Relaxed structures: ZnAl2ZrN4

Hydrostatic pressure was applied to ZnAl2ZrN4. The atoms and the lattice relaxed at each pressure.

ZnAl2ZrN4 (Pm), at 3 GPa, relaxed in PBEsol (VASP):
{"group": "Pm", "cell": {"a": 5.274, "b": 3.262, "c": 5.462, "beta": 90.51}, "sites": [["Al", "1a", 0.4987, 0, 0.6734], ["Al", "1b", 0.5034, 0.5, 0.1538], ["N", "1a", 0.3946, 0, 0.0013], ["N", "1a", 0.854, 0, 0.6711], ["N", "1b", 0.4002, 0.5, 0.4992], ["N", "1b", 0.859, 0.5, 0.1591], ["Zn", "1a", 0.0115, 0, 0.0099], ["Zr", "1b", 0.9953, 0.5, 0.4989]]}

ZnAl2ZrN4 (Pm), at 6 GPa, relaxed in PBEsol (VASP):
{"group": "Pm", "cell": {"a": 5.249, "b": 3.246, "c": 5.427, "beta": 90.54}, "sites": [["Al", "1a", 0.4986, 0, 0.6732], ["Al", "1b", 0.5031, 0.5, 0.1536], ["N", "1a", 0.3942, 0, 0.0015], ["N", "1a", 0.8537, 0, 0.6719], ["N", "1b", 0.4009, 0.5, 0.4992], ["N", "1b", 0.8588, 0.5, 0.158], ["Zn", "1a", 0.012, 0, 0.0102], ["Zr", "1b", 0.9956, 0.5, 0.4991]]}

ZnAl2ZrN4 (Pm), at 9 GPa, relaxed in PBEsol (VASP):
{"group": "Pm", "cell": {"a": 5.226, "b": 3.232, "c": 5.394, "beta": 90.57}, "sites": [["Al", "1a", 0.4984, 0, 0.6729], ["Al", "1b", 0.5028, 0.5, 0.1535], ["N", "1a", 0.3938, 0, 0.0017], ["N", "1a", 0.8534, 0, 0.6726], ["N", "1b", 0.4015, 0.5, 0.4992], ["N", "1b", 0.8585, 0.5, 0.157], ["Zn", "1a", 0.0125, 0, 0.0106], ["Zr", "1b", 0.9958, 0.5, 0.4992]]}
